Monoclinic Cd4Cu2S5O from first principles

Cd4Cu2S5O was derived from Ca2CuO3 (Immm) by replacing 83.3% of the O by S in an ordered pattern, then replacing Ca by Cd.

Method
VASP relaxed the cell in PBEsol, with PBE PAW potentials (O, S, Cu, Cd), a 520 eV cutoff, Gaussian smearing of 0.1 eV. That geometry also served for the hybrid HSE06 (VASP) and r2SCAN (VASP).

Computing times, on virtual CPUs of a shared AMD EPYC server
Method | k-points | One run
PBEsol (VASP) | 6×6×6 | not given
r2SCAN (VASP) | 6×6×6 | not given
HSE06 (VASP) | 6×6×6 | not given
PBEsol+DMFT (w2dynamics) | 6×6×6 | 14 min on 8 CPUs
One run is the wall time to compute the 12-atom cell from scratch, at fixed geometry with those k-points, plus any analysis of its bands, orbitals and charges, which differs between methods. HSE06 (VASP) takes its exact exchange from every second k-point along each axis. DMFT's k-points and times are for primitive cells, which can have fewer atoms, and one run covers its bands and all the iterations of its loop.

A machine-learned potential finds that this structure, once disturbed, distorts and gains at least 132 meV per atom. The formation energy's elemental references include the S8 molecule. HSE06 tends to make a metal's bands too wide and its moments too large, so a GGA is often nearer to measurement. The density of states is a broadened average over interpolated bands, and can be 20% or more from the value at the Fermi level itself.

Structure
data_Cd4Cu2S5O
_symmetry_space_group_name_H-M 'C2/m'
_symmetry_Int_Tables_number 12
_cell_length_a 5.557
_cell_length_b 14.087
_cell_length_c 5.512
_cell_angle_alpha 90
_cell_angle_beta 99.2
_cell_angle_gamma 90
loop_
_atom_site_label
_atom_site_fract_x
_atom_site_fract_y
_atom_site_fract_z
O1 0 0 0.5
S1 0 0.5 0
S2 0.2319 0.1611 0.2616
Cd1 0.2599 0.3584 0.2618
Cu1 0.2236 0 0.2679

Properties
Property | Method and value
Formation energy (eV/atom) | PBEsol gives −0.317
Volume per atom (Å³) | PBEsol gives 17.74
Density of states within 0.4 eV of E_F (states/eV per atom) | PBEsol gives 0.25, HSE06 gives 0.12, r2SCAN gives 0.18

It has no band gap in PBEsol, and the states at the Fermi level are mainly S p and Cu d. It has none in HSE06 either. The machine-learned potential SevenNet-0 has no result, as it relaxes the crystal to another structure. Dynamical mean-field theory (PBEsol+DMFT in w2dynamics; U = 9.4 eV and J = 0.98 eV on Cu d; a static U of 8 eV on O p and 3 eV on S p) describes the paramagnet at 600 K. Such results depend on U and J, and some true Mott insulators stay metals. The paramagnet is a Fermi liquid. It has a mass enhancement of 1.0 and no large unscreened d moment.